Relaxed structures: SrCu2Si2

In SrCu2Si2, one Cu atom in 10 was replaced by Li, Ag or Pt. All runs used one cell of 25 atoms, in which the atoms and the lattice relaxed.

SrCu2Si2 (I4/mmm), relaxed in r2SCAN+D3(BJ)-ATM+SOC:
{"group": "I4/mmm", "cell": {"a": 4.151, "c": 9.863}, "sites": [["Cu", "4d", 0, 0.5, 0.25], ["Si", "4e", 0, 0, 0.3761], ["Sr", "2a", 0, 0, 0]]}

SrCu2Si2 (I4/mmm), relaxed in HSE06:
{"group": "I4/mmm", "cell": {"a": 4.194, "c": 9.941}, "sites": [["Cu", "4d", 0, 0.5, 0.25], ["Si", "4e", 0, 0, 0.3788], ["Sr", "2a", 0, 0, 0]]}

Li substituting for Cu in SrCu2Si2 (I4/mmm), 1 in 10, relaxed in r2SCAN:
{"group": "I-4", "cell": {"a": 9.383, "c": 9.902}, "sites": [["Cu", "2c", 0, 0.5, 0.25], ["Cu", "8g", 0.0938, 0.2017, 0.2498], ["Cu", "8g", 0.0978, 0.2025, 0.7515], ["Li", "2d", 0, 0.5, 0.75], ["Si", "4e", 0, 0, 0.1242], ["Si", "8g", 0.1028, 0.7007, 0.3755], ["Si", "8g", 0.1058, 0.71, 0.6214], ["Sr", "2b", 0, 0, 0.5], ["Sr", "8g", 0.0989, 0.6985, 0.9983]]}

Li substituting for Cu in SrCu2Si2 (I4/mmm), 1 in 10, relaxed in PBEsol:
{"group": "I-4", "cell": {"a": 9.289, "c": 9.845}, "sites": [["Cu", "2c", 0, 0.5, 0.25], ["Cu", "8g", 0.094, 0.2015, 0.2495], ["Cu", "8g", 0.0979, 0.2024, 0.7514], ["Li", "2d", 0, 0.5, 0.75], ["Si", "4e", 0, 0, 0.1243], ["Si", "8g", 0.1028, 0.7006, 0.3752], ["Si", "8g", 0.1055, 0.7096, 0.6219], ["Sr", "2b", 0, 0, 0.5], ["Sr", "8g", 0.099, 0.6985, 0.9986]]}

Li substituting for Cu in SrCu2Si2 (I4/mmm), 1 in 10, relaxed in r2SCAN+D3(BJ)-ATM+SOC:
{"group": "I-4", "cell": {"a": 9.338, "c": 9.853}, "sites": [["Cu", "2c", 0, 0.5, 0.25], ["Cu", "8g", 0.094, 0.2017, 0.2497], ["Cu", "8g", 0.0979, 0.2025, 0.7515], ["Li", "2d", 0, 0.5, 0.75], ["Si", "4e", 0, 0, 0.1242], ["Si", "8g", 0.1027, 0.7007, 0.3755], ["Si", "8g", 0.1056, 0.7098, 0.6215], ["Sr", "2b", 0, 0, 0.5], ["Sr", "8g", 0.0989, 0.6984, 0.9982]]}

Li substituting for Cu in SrCu2Si2 (I4/mmm), 1 in 10, relaxed in HSE06:
{"group": "I-4", "cell": {"a": 9.427, "c": 9.944}, "sites": [["Cu", "2c", 0, 0.5, 0.25], ["Cu", "8g", 0.0953, 0.2013, 0.2497], ["Cu", "8g", 0.0978, 0.2028, 0.7516], ["Li", "2d", 0, 0.5, 0.75], ["Si", "4e", 0, 0, 0.1213], ["Si", "8g", 0.1021, 0.7013, 0.3778], ["Si", "8g", 0.1049, 0.7088, 0.6185], ["Sr", "2b", 0, 0, 0.5], ["Sr", "8g", 0.0991, 0.6987, 0.9991]]}

Ag substituting for Cu in SrCu2Si2 (I4/mmm), 1 in 10, relaxed in r2SCAN:
{"group": "I-4", "cell": {"a": 9.38, "c": 9.963}, "sites": [["Ag", "2d", 0, 0.5, 0.75], ["Cu", "2c", 0, 0.5, 0.25], ["Cu", "8g", 0.0967, 0.2004, 0.2498], ["Cu", "8g", 0.0993, 0.1995, 0.7508], ["Si", "4e", 0, 0, 0.1236], ["Si", "8g", 0.1017, 0.7006, 0.3751], ["Si", "8g", 0.1051, 0.7094, 0.6195], ["Sr", "2b", 0, 0, 0.5], ["Sr", "8g", 0.099, 0.6998, 0.0008]]}

Ag substituting for Cu in SrCu2Si2 (I4/mmm), 1 in 10, relaxed in PBEsol:
{"group": "I-4", "cell": {"a": 9.285, "c": 9.907}, "sites": [["Ag", "2d", 0, 0.5, 0.75], ["Cu", "2c", 0, 0.5, 0.25], ["Cu", "8g", 0.0968, 0.2003, 0.2496], ["Cu", "8g", 0.0991, 0.1999, 0.7507], ["Si", "4e", 0, 0, 0.1238], ["Si", "8g", 0.1017, 0.7006, 0.3748], ["Si", "8g", 0.1049, 0.7091, 0.6198], ["Sr", "2b", 0, 0, 0.5], ["Sr", "8g", 0.0991, 0.6998, 0.0011]]}

Ag substituting for Cu in SrCu2Si2 (I4/mmm), 1 in 10, relaxed in r2SCAN+D3(BJ)-ATM+SOC:
{"group": "I-4", "cell": {"a": 9.338, "c": 9.912}, "sites": [["Ag", "2d", 0, 0.5, 0.75], ["Cu", "2c", 0, 0.5, 0.25], ["Cu", "8g", 0.0967, 0.2004, 0.2497], ["Cu", "8g", 0.0993, 0.1997, 0.7508], ["Si", "4e", 0, 0, 0.1236], ["Si", "8g", 0.1017, 0.7006, 0.3751], ["Si", "8g", 0.1051, 0.7094, 0.6196], ["Sr", "2b", 0, 0, 0.5], ["Sr", "8g", 0.099, 0.6998, 0.0008]]}

Ag substituting for Cu in SrCu2Si2 (I4/mmm), 1 in 10, relaxed in HSE06:
{"group": "I-4", "cell": {"a": 9.433, "c": 9.987}, "sites": [["Ag", "2d", 0, 0.5, 0.75], ["Cu", "2c", 0, 0.5, 0.25], ["Cu", "8g", 0.0977, 0.1999, 0.2498], ["Cu", "8g", 0.0992, 0.1998, 0.7508], ["Si", "4e", 0, 0, 0.121], ["Si", "8g", 0.1013, 0.7008, 0.3773], ["Si", "8g", 0.1045, "17/24", 0.6171], ["Sr", "2b", 0, 0, 0.5], ["Sr", "8g", 0.0992, 0.6999, 0.0013]]}

Pt substituting for Cu in SrCu2Si2 (I4/mmm), 1 in 10, relaxed in r2SCAN:
{"group": "I-4", "cell": {"a": 9.37, "c": 9.893}, "sites": [["Cu", "2c", 0, 0.5, 0.25], ["Cu", "8g", 0.1001, 0.1996, 0.7492], ["Cu", "8g", 0.1017, 0.1995, 0.2502], ["Pt", "2d", 0, 0.5, 0.75], ["Si", "4e", 0, 0, 0.1247], ["Si", "8g", 0.0995, 0.7004, 0.3749], ["Si", "8g", 0.0997, 0.6997, 0.6243], ["Sr", "2b", 0, 0, 0.5], ["Sr", "8g", 0.1003, 0.7017, 0.0032]]}

Pt substituting for Cu in SrCu2Si2 (I4/mmm), 1 in 10, relaxed in PBEsol:
{"group": "I-4", "cell": {"a": 9.283, "c": 9.835}, "sites": [["Cu", "2c", 0, 0.5, 0.25], ["Cu", "8g", 0.0996, 0.2003, 0.7495], ["Cu", "8g", 0.1015, 0.1994, 0.2502], ["Pt", "2d", 0, 0.5, 0.75], ["Si", "4e", 0, 0, 0.1248], ["Si", "8g", 0.0998, 0.7006, 0.3744], ["Si", "8g", 0.1002, 0.7004, 0.6236], ["Sr", "2b", 0, 0, 0.5], ["Sr", "8g", 0.1002, 0.7016, 0.0033]]}

Pt substituting for Cu in SrCu2Si2 (I4/mmm), 1 in 10, relaxed in r2SCAN+D3(BJ)-ATM+SOC:
{"group": "I-4", "cell": {"a": 9.325, "c": 9.849}, "sites": [["Cu", "2c", 0, 0.5, 0.25], ["Cu", "8g", 0.1, 0.1998, 0.7493], ["Cu", "8g", 0.1019, 0.1994, 0.2502], ["Pt", "2d", 0, 0.5, 0.75], ["Si", "4e", 0, 0, 0.1245], ["Si", "8g", 0.0995, 0.7004, 0.3748], ["Si", "8g", 0.0997, 0.6997, 0.6238], ["Sr", "2b", 0, 0, 0.5], ["Sr", "8g", 0.1002, 0.7017, 0.0033]]}

Pt substituting for Cu in SrCu2Si2 (I4/mmm), 1 in 10, relaxed in HSE06:
{"group": "I-4", "cell": {"a": 9.427, "c": 9.893}, "sites": [["Cu", "2c", 0, 0.5, 0.25], ["Cu", "8g", 0.1001, 0.1995, 0.7488], ["Cu", "8g", 0.1032, 0.1988, 0.2502], ["Pt", "2d", 0, 0.5, 0.75], ["Si", "4e", 0, 0, 0.1226], ["Si", "8g", 0.0985, 0.6968, 0.6228], ["Si", "8g", 0.0991, 0.7002, 0.377], ["Sr", "2b", 0, 0, 0.5], ["Sr", "8g", 0.1006, 0.7023, 0.0039]]}
